Relaxed structures: CrAlB3

In CrAlB3, one B atom in 18 (site 2 of 3) was replaced by C or Ge. All runs used one cell of 30 atoms, in which the atoms and the lattice relaxed.

C substituting for B (site 2 of 3) in CrAlB3 (Cm), 1 in 18, relaxed in PBEsol (VASP):
30
Lattice="-4.3472 -4.3765 -0.298 -4.3472 4.3765 -0.298 -1.8161 0 -7.1185" pbc="T T T"
Cr -10.207 0 -7.655
Cr -5.885 -1.442 -7.341
Cr -5.885 1.442 -7.341
Al -7.886 0 -7.157
Al -3.541 -1.451 -6.84
Al -3.541 1.451 -6.84
B -6.296 -2.93 -5.561
B -9.564 0 -5.629
C -6.287 0 -5.569
B -6.296 2.93 -5.561
B -5.325 -1.41 -5.335
B -5.325 1.41 -5.335
B -7.889 0 -4.885
B -3.678 -1.436 -4.62
B -3.678 1.436 -4.62
Cr -4.942 -2.913 -3.81
Cr -4.994 0 -3.786
Cr -4.942 2.913 -3.81
Al -6.991 -1.524 -3.514
Al -6.991 1.524 -3.514
Al -2.625 0 -3.295
B -5.4 -1.465 -1.996
B -5.4 1.465 -1.996
B -4.376 -2.914 -1.754
B -4.378 0 -1.77
B -4.376 2.914 -1.754
B -1.045 0 -1.705
B -7.113 -1.472 -1.321
B -7.113 1.472 -1.321
B -2.761 0 -1.059

Ge substituting for B (site 2 of 3) in CrAlB3 (Cm), 1 in 18, relaxed in PBEsol (VASP):
30
Lattice="-4.4377 -4.4527 -0.3073 -4.4377 4.4527 -0.3073 -1.8631 0 -7.2027" pbc="T T T"
Cr -10.46 0 -7.756
Al -8.123 0 -7.432
Al -3.606 -1.505 -6.926
Al -3.606 1.505 -6.926
B -9.88 0 -5.695
Ge -6.475 0 -5.685
B -6.439 -2.976 -5.613
B -6.439 2.976 -5.613
B -5.267 -1.633 -5.392
B -5.267 1.633 -5.392
B -8.342 0 -4.879
B -3.713 -1.506 -4.631
B -3.713 1.506 -4.631
Cr -5.087 -2.978 -3.824
Cr -5.022 0 -3.809
Cr -5.087 2.978 -3.824
Al -7.148 -1.494 -3.571
Al -7.148 1.494 -3.571
Al -2.69 0 -3.309
B -5.5 -1.48 -2.019
B -5.5 1.48 -2.019
B -4.484 -2.976 -1.782
B -4.442 0 -1.796
B -4.484 2.976 -1.782
B -1.082 0 -1.702
B -7.28 -1.499 -1.386
B -7.28 1.499 -1.386
B -2.808 0 -1.042
Cr -4.106 -1.52 -0.287
Cr -4.106 1.52 -0.287
